Relaxed structures: In4Ga3AlP8

One point defect at a time was put into In4Ga3AlP8: Ga-on-P antisite (site 6 of 8); Ga vacancy (site 2 of 3); In vacancy (site 1 of 4). The perfect cell has 32 atoms. Its lattice was held, and the atoms relaxed.

In4Ga3AlP8 (Pm), relaxed in r2SCAN:
{"group": "Pm", "cell": {"a": 6.946, "b": 4.002, "c": 13.213, "beta": 90.05}, "sites": [["Al", "1b", 0.3319, 0.5, 0.7446], ["Ga", "1a", 0.1619, 0, 0.5048], ["Ga", "1a", 0.8351, 0, 0.7473], ["Ga", "1a", 0.8371, 0, 0.2528], ["In", "1a", 0.1655, 0, 0.9937], ["In", "1b", 0.3296, 0.5, 0.2547], ["In", "1b", 0.6674, 0.5, 0.5006], ["In", "1b", 0.6707, 0.5, 0.9974], ["P", "1a", 0.1504, 0, 0.3243], ["P", "1a", 0.1675, 0, 0.8008], ["P", "1a", 0.8369, 0, 0.0725], ["P", "1a", 0.8456, 0, 0.569], ["P", "1b", 0.3191, 0.5, 0.5635], ["P", "1b", 0.3336, 0.5, 0.0634], ["P", "1b", 0.6665, 0.5, 0.8024], ["P", "1b", 0.6811, 0.5, 0.3084]]}

In4Ga3AlP8 (Pm), relaxed in PBEsol:
{"group": "Pm", "cell": {"a": 6.919, "b": 3.989, "c": 13.155, "beta": 90.03}, "sites": [["Al", "1a", 0.3323, 0, 0.7449], ["Ga", "1b", 0.1623, 0.5, 0.5049], ["Ga", "1b", 0.8348, 0.5, 0.7476], ["Ga", "1b", 0.8369, 0.5, 0.2527], ["In", "1a", 0.3295, 0, 0.2547], ["In", "1a", 0.6674, 0, 0.5005], ["In", "1a", 0.6707, 0, 0.9973], ["In", "1b", 0.1655, 0.5, 0.9935], ["P", "1a", 0.3194, 0, 0.5633], ["P", "1a", 0.3335, 0, 0.0633], ["P", "1a", 0.6669, 0, 0.8026], ["P", "1a", 0.6809, 0, 0.3082], ["P", "1b", 0.1505, 0.5, 0.3243], ["P", "1b", 0.1672, 0.5, 0.8008], ["P", "1b", 0.8368, 0.5, 0.0723], ["P", "1b", 0.8454, 0.5, 0.5689]]}

In4Ga3AlP8 (Pm), relaxed in r2SCAN+D3(BJ)-ATM:
{"group": "Pm", "cell": {"a": 6.92, "b": 3.987, "c": 13.169, "beta": 90.05}, "sites": [["Al", "1b", 0.332, 0.5, 0.7446], ["Ga", "1a", 0.162, 0, 0.5048], ["Ga", "1a", 0.835, 0, 0.7474], ["Ga", "1a", 0.8371, 0, 0.2528], ["In", "1a", 0.1655, 0, 0.9935], ["In", "1b", 0.3296, 0.5, 0.2547], ["In", "1b", 0.6672, 0.5, 0.5005], ["In", "1b", 0.6708, 0.5, 0.9972], ["P", "1a", 0.1503, 0, 0.3245], ["P", "1a", 0.1675, 0, 0.8007], ["P", "1a", 0.837, 0, 0.0726], ["P", "1a", 0.8456, 0, 0.569], ["P", "1b", 0.3191, 0.5, 0.5635], ["P", "1b", 0.3337, 0.5, 0.0634], ["P", "1b", 0.6665, 0.5, 0.8024], ["P", "1b", 0.6811, 0.5, 0.3083]]}

A neutral Ga-on-P antisite (site 6 of 8) in In4Ga3AlP8 (Pm), 32-atom cell, relaxed in r2SCAN:
32
Lattice="0 -8.0044 0 6.9458 -4.0022 -0.0027 -0.0052 4.0022 13.2128" pbc="T T T"
In 2.32 -6.005 0.005
In 2.32 -2 0.005
In 5.863 -8.004 0.057
In 5.774 -4.002 0.059
Ga 5.739 -8.004 2.6
P 2.307 -6.016 2.588
P 5.775 -4.002 2.616
P 2.307 -1.989 2.588
Ga 1.206 -4.002 3.335
Ga 1.13 0 3.348
Al 4.569 -5.919 3.46
Al 4.569 -2.085 3.46
P 1.072 -4.002 5.678
P 1.059 0 5.7
P 4.702 -5.975 5.818
P 4.702 -2.029 5.818
Ga 5.811 -8.004 6.523
In 2.279 -6 6.619
Ga 5.823 -4.002 6.591
In 2.279 -2.005 6.619
P 5.913 -8.004 8.899
P 5.919 -4.002 8.951
P 2.211 -5.996 9.14
P 2.211 -2.009 9.14
In 4.656 -6.016 9.819
In 4.656 -1.988 9.819
Ga 1.127 -4.002 9.886
Ga 1.159 0 9.867
P 1.181 0 12.215
P 4.647 -5.991 12.331
P 1.125 -4.002 12.266
P 4.647 -2.013 12.331

A neutral Ga-on-P antisite (site 6 of 8) in In4Ga3AlP8 (Pm), 32-atom cell, relaxed in PBEsol:
32
Lattice="0 -7.9784 0 6.9189 -3.9892 -0.0016 -0.003 3.9892 13.1553" pbc="T T T"
In 2.313 -5.988 0.005
In 2.313 -1.99 0.005
In 5.845 -7.978 0.067
In 5.748 -3.989 0.06
Ga 5.714 -7.978 2.603
P 2.294 -5.998 2.571
P 5.756 -3.989 2.601
P 2.294 -1.981 2.571
Ga 1.202 -3.989 3.31
Ga 1.128 0 3.33
Al 4.548 -5.897 3.441
Al 4.548 -2.082 3.441
P 1.071 -3.989 5.648
P 1.057 0 5.677
P 4.681 -5.954 5.797
P 4.681 -2.025 5.797
Ga 5.787 -7.978 6.485
In 2.269 -5.979 6.592
Ga 5.8 -3.989 6.565
In 2.269 -1.999 6.592
P 5.893 -7.978 8.856
P 5.897 -3.989 8.919
P 2.205 -5.976 9.103
P 2.205 -2.002 9.103
In 4.641 -5.999 9.775
Ga 1.125 -3.989 9.844
In 4.641 -1.979 9.775
Ga 1.158 0 9.826
P 1.121 -3.989 12.216
P 1.183 0 12.17
P 4.635 -5.967 12.279
P 4.635 -2.011 12.279

A neutral Ga-on-P antisite (site 6 of 8) in In4Ga3AlP8 (Pm), 32-atom cell, relaxed in r2SCAN+D3(BJ)-ATM:
32
Lattice="0 -7.974 0 6.9203 -3.987 -0.0028 -0.0053 3.987 13.1686" pbc="T T T"
In 2.312 -5.984 0.007
In 2.312 -1.99 0.007
In 5.847 -7.974 0.061
In 5.752 -3.987 0.062
Ga 5.715 -7.974 2.596
P 2.298 -5.994 2.579
P 5.753 -3.987 2.608
P 2.298 -1.98 2.579
Ga 1.201 -3.987 3.32
Ga 1.125 0 3.335
Al 4.551 -5.898 3.448
Al 4.551 -2.076 3.448
P 1.065 -3.987 5.655
P 1.055 0 5.68
P 4.683 -5.952 5.799
P 4.683 -2.022 5.799
Ga 5.788 -7.974 6.499
In 2.27 -5.976 6.597
Ga 5.801 -3.987 6.569
In 2.27 -1.998 6.597
P 5.893 -7.974 8.867
P 5.898 -3.987 8.92
P 2.203 -5.972 9.11
P 2.203 -2.002 9.11
In 4.64 -5.993 9.786
In 4.64 -1.981 9.786
Ga 1.156 0 9.832
Ga 1.123 -3.987 9.853
P 1.119 -3.987 12.225
P 1.18 0 12.173
P 4.631 -5.966 12.29
P 4.631 -2.008 12.29

A neutral Ga vacancy (site 2 of 3) in In4Ga3AlP8 (Pm), 32-atom cell, spin-polarized, relaxed in r2SCAN:
31
Lattice="0 -8.0044 0 6.9458 -4.0022 -0.0027 -0.0052 4.0022 13.2128" pbc="T T T"
In 5.937 -8.004 0.043
In 2.276 -5.943 0.034
In 2.276 -2.062 0.034
In 5.793 -4.002 0.063
P 5.792 -8.004 2.61
P 2.313 -6.001 2.62
P 5.776 -4.002 2.622
P 2.313 -2.003 2.62
Ga 1.139 0 3.344
Al 4.641 -6.009 3.37
Ga 1.139 -4.002 3.354
Al 4.641 -1.995 3.37
P 1.054 -4.002 5.708
P 1.048 0 5.702
P 4.706 -6.01 5.769
P 4.706 -1.994 5.769
Ga 5.804 -8.004 6.561
In 2.289 -6.003 6.65
Ga 5.783 -4.002 6.588
In 2.289 -2.002 6.65
P 5.852 -8.004 8.946
P 6.022 -4.002 8.929
P 2.17 -5.975 9.173
P 2.17 -2.03 9.173
In 4.641 -5.943 9.818
In 4.641 -2.061 9.818
Ga 1.096 -4.002 9.883
P 1.198 0 12.047
P 1.146 -4.002 12.275
P 4.638 -5.974 12.365
P 4.638 -2.03 12.365

A neutral Ga vacancy (site 2 of 3) in In4Ga3AlP8 (Pm), 32-atom cell, spin-polarized, relaxed in PBEsol:
31
Lattice="0 -7.9784 0 6.9189 -3.9892 -0.0016 -0.003 3.9892 13.1553" pbc="T T T"
In 5.933 -7.978 0.028
In 2.264 -5.908 0.022
In 5.777 -3.989 0.048
In 2.264 -2.07 0.022
P 5.783 -7.978 2.597
P 2.306 -5.978 2.6
P 5.76 -3.989 2.604
P 2.306 -2.001 2.6
Ga 1.141 0 3.316
Al 4.626 -5.989 3.356
Ga 1.145 -3.989 3.35
Al 4.626 -1.99 3.356
P 1.059 -3.989 5.707
P 1.049 0 5.674
P 4.684 -5.986 5.762
P 4.684 -1.992 5.762
Ga 5.779 -7.978 6.544
Ga 5.771 -3.989 6.585
In 2.278 -5.993 6.657
In 2.278 -1.985 6.657
P 5.823 -7.978 8.92
P 6.084 -3.989 8.929
P 2.097 -6.05 9.179
P 2.097 -1.929 9.179
In 4.597 -5.906 9.748
In 4.597 -2.072 9.748
Ga 1.116 -3.989 9.807
P 1.203 0 11.908
P 1.155 -3.989 12.209
P 4.624 -5.951 12.299
P 4.624 -2.027 12.299

A neutral Ga vacancy (site 2 of 3) in In4Ga3AlP8 (Pm), 32-atom cell, spin-polarized, relaxed in r2SCAN+D3(BJ)-ATM:
31
Lattice="0 -7.974 0 6.9203 -3.987 -0.0028 -0.0053 3.987 13.1686" pbc="T T T"
In 5.924 -7.974 0.04
In 2.27 -5.92 0.033
In 2.27 -2.054 0.033
In 5.773 -3.987 0.063
P 5.773 -7.974 2.601
P 2.305 -5.977 2.609
P 5.755 -3.987 2.614
P 2.305 -1.997 2.609
Ga 1.137 -3.987 3.345
Ga 1.136 0 3.328
Al 4.624 -5.987 3.359
Al 4.624 -1.988 3.359
P 1.053 -3.987 5.694
P 1.043 0 5.678
P 4.687 -5.987 5.753
P 4.687 -1.988 5.753
Ga 5.782 -7.974 6.54
In 2.279 -5.984 6.638
Ga 5.765 -3.987 6.57
In 2.279 -1.99 6.638
P 5.827 -7.974 8.917
P 6.025 -3.987 8.906
P 2.14 -5.979 9.155
P 2.14 -1.995 9.155
In 4.615 -5.916 9.777
Ga 1.094 -3.987 9.843
In 4.615 -2.058 9.777
P 1.201 0 11.99
P 1.144 -3.987 12.23
P 4.623 -5.95 12.319
P 4.623 -2.024 12.319

A neutral In vacancy (site 1 of 4) in In4Ga3AlP8 (Pm), 32-atom cell, spin-polarized, relaxed in r2SCAN:
31
Lattice="0 -8.0044 0 6.9458 -4.0022 -0.0027 -0.0052 4.0022 13.2128" pbc="T T T"
P 5.793 -8.004 2.577
P 5.793 -4.003 2.577
P 2.329 -2.001 2.559
P 2.342 -6.003 2.758
Ga 1.139 -3.974 3.298
Al 4.656 -2.001 3.333
Ga 1.139 -0.028 3.298
Al 4.697 -6.003 3.364
P 1.079 -4.006 5.676
P 4.74 -2.001 5.74
P 1.079 0.004 5.676
P 4.751 -6.003 5.771
Ga 5.835 -8.015 6.557
In 2.328 -6.003 6.605
Ga 5.835 -3.992 6.557
In 2.327 -2.001 6.586
P 5.89 -8.028 8.947
P 5.89 -3.978 8.947
P 2.201 -6.003 9.144
P 2.195 -2.001 9.112
In 4.646 -6.003 9.845
Ga 1.119 -3.999 9.934
Ga 1.119 -0.003 9.934
In 4.61 -2.001 9.952
P 1.215 -3.827 12.292
P 1.215 -0.175 12.292
P 4.624 -6.003 12.37
P 4.334 -2.001 12.467
In 5.798 -3.945 13.209
In 5.798 -0.057 13.209
In 2.236 2.001 13.165

A neutral In vacancy (site 1 of 4) in In4Ga3AlP8 (Pm), 32-atom cell, spin-polarized, relaxed in PBEsol:
31
Lattice="0 -7.9784 0 6.9189 -3.9892 -0.0016 -0.003 3.9892 13.1553" pbc="T T T"
P 2.317 -1.995 2.547
P 5.782 -7.974 2.566
P 2.345 -5.984 2.634
P 5.782 -3.994 2.566
Al 4.654 -5.984 3.335
Ga 1.161 -3.995 3.261
Al 4.64 -1.995 3.299
Ga 1.161 0.006 3.261
P 1.076 -3.999 5.644
P 1.076 0.01 5.644
P 4.722 -1.995 5.712
P 4.728 -5.984 5.75
Ga 5.81 -7.989 6.533
Ga 5.81 -3.978 6.533
In 2.316 -1.995 6.544
In 2.318 -5.984 6.585
P 5.868 -8.007 8.924
P 5.868 -3.96 8.924
P 2.189 -5.984 9.119
P 2.184 -1.995 9.065
In 4.63 -5.984 9.81
Ga 1.121 -3.979 9.915
In 4.583 -1.995 9.931
Ga 1.121 -0.01 9.915
P 4.607 -5.984 12.327
P 1.243 -3.759 12.27
P 1.243 -0.231 12.27
P 4.243 -1.995 12.44
In 2.213 1.995 13.109
In 5.78 -3.915 13.151
In 5.78 -0.074 13.151

A neutral In vacancy (site 1 of 4) in In4Ga3AlP8 (Pm), 32-atom cell, spin-polarized, relaxed in r2SCAN+D3(BJ)-ATM:
31
Lattice="0 -7.974 0 6.9203 -3.987 -0.0028 -0.0053 3.987 13.1686" pbc="T T T"
P 2.322 -1.994 2.548
P 5.773 -7.973 2.567
P 5.773 -3.988 2.567
P 2.335 -5.981 2.727
Ga 1.137 -3.962 3.279
Al 4.639 -1.994 3.319
Ga 1.137 -0.025 3.279
Al 4.679 -5.981 3.35
P 1.076 -3.993 5.652
P 4.724 -1.994 5.719
P 1.076 0.006 5.652
P 4.734 -5.981 5.752
Ga 5.814 -7.985 6.536
Ga 5.814 -3.976 6.536
In 2.321 -5.981 6.588
In 2.32 -1.994 6.559
P 5.869 -8 8.92
P 5.869 -3.961 8.92
P 2.19 -5.981 9.119
P 2.185 -1.994 9.078
In 4.63 -5.981 9.811
Ga 1.117 -3.98 9.908
In 4.588 -1.994 9.927
Ga 1.117 -0.007 9.908
P 4.606 -5.981 12.328
P 1.22 -3.793 12.261
P 1.22 -0.194 12.261
P 4.29 -1.994 12.437
In 2.222 1.994 13.119
In 5.776 -3.925 13.163
In 5.776 -0.062 13.163
